Relaxed structures: ZrTe2

The crystal structure of ZrTe2 was changed from R-3m to pyrite or trigonal prismatic (2H). The composition was held, and the atoms and the lattice relaxed within each structure's symmetry.

ZrTe2 (Pa-3), unstable to distortion according to a learned potential, relaxed in r2SCAN+D3(BJ) (VASP):
{"group": "Pa-3", "cell": {"a": 7.121}, "sites": [["Te", "8c", 0.1435, 0.6435, 0.8565], ["Zr", "4a", 0, 0, 0]]}

ZrTe2 (Pa-3), unstable to distortion according to a learned potential, relaxed in rev-vdW-DF2 (VASP):
{"group": "Pa-3", "cell": {"a": 7.121}, "sites": [["Te", "8c", 0.1417, 0.6417, 0.8583], ["Zr", "4a", 0, 0, 0]]}

ZrTe2 (P63/mmc), relaxed in r2SCAN+D3(BJ) (VASP):
{"group": "P6_3/mmc", "cell": {"a": 3.925, "c": 14.097}, "sites": [["Te", "4f", "1/3", "2/3", 0.6193], ["Zr", "2c", "1/3", "2/3", 0.25]]}

ZrTe2 (P63/mmc), relaxed in rev-vdW-DF2 (VASP):
{"group": "P6_3/mmc", "cell": {"a": 3.902, "c": 13.974}, "sites": [["Te", "4f", "1/3", "2/3", 0.6168], ["Zr", "2c", "1/3", "2/3", 0.25]]}
